Relaxed structures: SnPtS4

Biaxial strain was applied to a sheet of SnPtS4 in its plane. Positive strain is tensile. Only the atoms relaxed in the strained cells.

A sheet of SnPtS4, -1% biaxial strain in its plane, relaxed in PBE (VASP):
6
Lattice="6.2233 0 0 0 3.6018 0 0 0 15.8071" pbc="T T F"
S 5.049 1.801 6.483
S 2.207 0 6.592
Sn 0 0 7.904
Pt 3.112 1.801 7.904
S 4.017 0 9.215
S 1.174 1.801 9.324
